Crystal record: Sc4AlN5 (I4/mmm)

Sc4AlN5 was derived from Sc4InN5 (I4/mmm; itself made from ScN by substitution) by replacing In by Al.

VASP relaxed the cell in PBEsol, with PBE PAW potentials (N, Al, Sc_sv), a 520 eV cutoff, Gaussian smearing of 0.1 eV. A copy was also relaxed with the machine-learned potential PET-OMAD-S.

Computing times, on virtual CPUs of a shared server
Method | k-points | One run
PBEsol (VASP) | 10×10×10 | 2.7 min on 4 CPUs
PET-OMAD-S | n/a | under 1 s on 1 CPU
One run is the wall time to compute the 10-atom cell from scratch, at fixed geometry with those k-points, plus any analysis of its bands, orbitals and charges, which differs between methods.

Method | Formation energy (eV/atom) | Volume per atom (Å³) | Bulk modulus (GPa)
PBEsol | −1.879 | 10.71 | n/a
PET-OMAD-S | −1.887 | 10.66 | 199

It has no band gap in PBEsol.

A sample of this composition has been made, with a cell that fits Fm-3m (Deng et al., 2015).

At 0 K, PET-OMAD-S finds no imaginary vibration in a supercell of 40 atoms.

The crystal is tetragonal (I4/mmm). Its primitive cell in extended XYZ format, in Å:
10
Lattice="-2.2109 0 2.2109 -2.2109 0 -2.2109 0 -10.9565 2.2109" pbc="T T T"
N -2.211 -6.593 2.211
N -2.211 -8.891 0
N -2.211 0 0
N -2.211 -2.066 2.211
N -2.211 -4.363 0
Sc -2.211 -4.352 2.211
Sc -2.211 -6.605 0
Sc -2.211 -8.851 2.211
Sc -2.211 -2.105 0
Al 0 0 0

Sc has 6 N at 2.11 to 2.29 Å; Al has 6 N at 2.07 to 2.21 Å.